Relaxed structures: MnSe

Biaxial strain was applied to MnSe in the (11-20) plane. Positive strain is tensile. The atoms and the rest of the lattice relaxed, so that the only stress is the imposed one.

MnSe (P63/mmc), spin-polarized, not the ground state, relaxed in PBEsol (VASP):
{"group": "P6_3/mmc", "cell": {"a": 3.762, "c": 5.669}, "sites": [["Mn", "2a", 0, 0, 0], ["Se", "2d", "1/3", "2/3", 0.75]]}

MnSe (P63/mmc), +1.2% biaxial strain in the (11-20) plane, spin-polarized, not the ground state, relaxed in PBEsol (VASP):
{"group": "Cmcm", "cell": {"a": 3.736, "b": 6.595, "c": 5.737}, "sites": [["Mn", "4a", 0, 0, 0], ["Se", "4c", 0, 0.3327, 0.75]]}

MnSe (P63/mmc), +2.4% biaxial strain in the (11-20) plane, spin-polarized, not the ground state, relaxed in PBEsol (VASP):
{"group": "Cmcm", "cell": {"a": 3.703, "b": 6.673, "c": 5.805}, "sites": [["Mn", "4a", 0, 0, 0], ["Se", "4c", 0, 0.3322, 0.75]]}

MnSe (P63/mmc), +3.6% biaxial strain in the (11-20) plane, spin-polarized, not the ground state, relaxed in PBEsol (VASP):
{"group": "Cmcm", "cell": {"a": 3.669, "b": 6.751, "c": 5.873}, "sites": [["Mn", "4a", 0, 0, 0], ["Se", "4c", 0, 0.3319, 0.75]]}

MnSe (P63/mmc), +3.6% biaxial strain in the (11-20) plane, other dimensions held, spin-polarized, not the ground state, relaxed in PBEsol (VASP):
{"group": "Cmcm", "cell": {"a": 3.762, "b": 6.751, "c": 5.873}, "sites": [["Mn", "4a", 0, 0, 0], ["Se", "4c", 0, 0.3326, 0.75]]}
